Relaxed structures: GaAl3O6

One point defect at a time was put into GaAl3O6: O vacancy (site 1 of 6); O vacancy (site 2 of 6); Al vacancy (site 3 of 3). The perfect cell has 30 atoms. Its lattice was held, and the atoms relaxed.

A neutral O vacancy (site 1 of 6) in GaAl3O6 (Cm), 30-atom cell, relaxed in PBE (VASP):
29
Lattice="-1.3769 2.9839 5.554 -4.6703 1.492 -5.5783 -6.0472 -4.4759 -0.0243" pbc="T T T"
O -5.093 0.006 -4.17
Al -9.284 -1.441 -3.799
O -7.392 -1.509 -3.268
O -9.439 -0.002 -2.45
O -3.396 1.495 -2.511
Ga -7.478 -2.992 -1.807
Ga -7.514 0.003 -1.791
O -5.565 -0.006 -1.454
O -5.56 3.002 -1.432
Al -4.653 1.497 -1.165
Al -4.652 -1.507 -1.141
Al -10.637 -0.008 -0.969
O -7.85 -1.501 -0.598
O -1.835 0.004 -0.579
O -7.864 1.496 -0.593
O -4.305 -1.481 0.602
O -4.299 1.474 0.579
Al -7.384 -1.489 1.116
Al -1.355 0.002 1.131
Al -7.393 1.491 1.112
O -6.469 -2.99 1.395
O -6.472 0.004 1.406
Al -4.597 0.002 1.746
Al -4.596 2.959 1.717
O -8.772 -1.477 2.278
O -2.707 0.003 2.333
O -4.768 1.495 3.095
Ga -2.819 1.496 3.783
O -6.931 -0.028 4.139

A neutral O vacancy (site 2 of 6) in GaAl3O6 (Cm), 30-atom cell, relaxed in PBE (VASP):
29
Lattice="-1.3769 2.9839 5.554 -4.6703 1.492 -5.5783 -6.0472 -4.4759 -0.0243" pbc="T T T"
O -5.104 0.045 -4.132
Al -9.255 -1.464 -3.832
O -7.4 -1.525 -3.215
O -9.427 -0.024 -2.413
O -3.413 1.517 -2.43
Ga -7.504 -3.021 -1.862
O -5.604 2.99 -1.459
Ga -7.625 -0.268 -1.371
O -5.609 -0.023 -1.417
Al -10.752 0.008 -1.172
Al -4.718 1.483 -1.159
Al -4.644 -1.478 -1.129
O -1.802 0.013 -0.592
O -7.869 1.491 -0.53
O -4.279 -1.479 0.609
O -10.367 0.017 0.56
O -4.316 1.529 0.565
Al -7.399 -1.445 1.077
Al -1.374 0.04 1.143
Al -7.39 1.527 1.186
O -6.476 -2.935 1.359
O -6.446 0.022 1.435
Al -4.537 0.018 1.741
Al -4.605 3 1.712
O -8.772 -1.461 2.262
O -2.733 0.095 2.292
O -4.779 1.514 3.106
Ga -2.853 1.426 3.765
O -6.967 0.029 4.126

A neutral Al vacancy (site 3 of 3) in GaAl3O6 (Cm), 30-atom cell, spin-polarized, relaxed in PBE (VASP):
29
Lattice="-1.3769 2.9839 5.554 -4.6703 1.492 -5.5783 -6.0472 -4.4759 -0.0243" pbc="T T T"
O -5.083 0.021 -4.171
O -7.178 -1.515 -3.081
O -9.42 0.244 -2.431
O -3.406 1.247 -2.357
Ga -7.575 -0.012 -1.859
Ga -7.62 -2.953 -1.849
O -5.532 2.98 -1.597
O -5.649 0 -1.419
O -5.614 -2.99 -1.219
Al -4.685 -1.466 -1.186
Al -10.669 -0.005 -1.23
Al -4.674 1.462 -1.143
O -7.998 -1.469 -0.571
O -1.792 -0.023 -0.56
O -7.798 1.504 -0.575
O -10.135 -0.295 0.441
O -4.042 -1.21 0.458
O -4.344 1.496 0.6
Al -7.464 -1.467 1.123
Al -7.387 1.491 1.142
Al -1.371 -0.007 1.16
O -6.544 -2.961 1.347
O -6.477 -0.029 1.415
Al -4.599 0.005 1.765
Al -4.61 2.977 1.795
O -8.754 -1.516 2.359
O -2.698 0.045 2.351
O -4.807 1.481 3.083
Ga -2.86 1.474 3.779
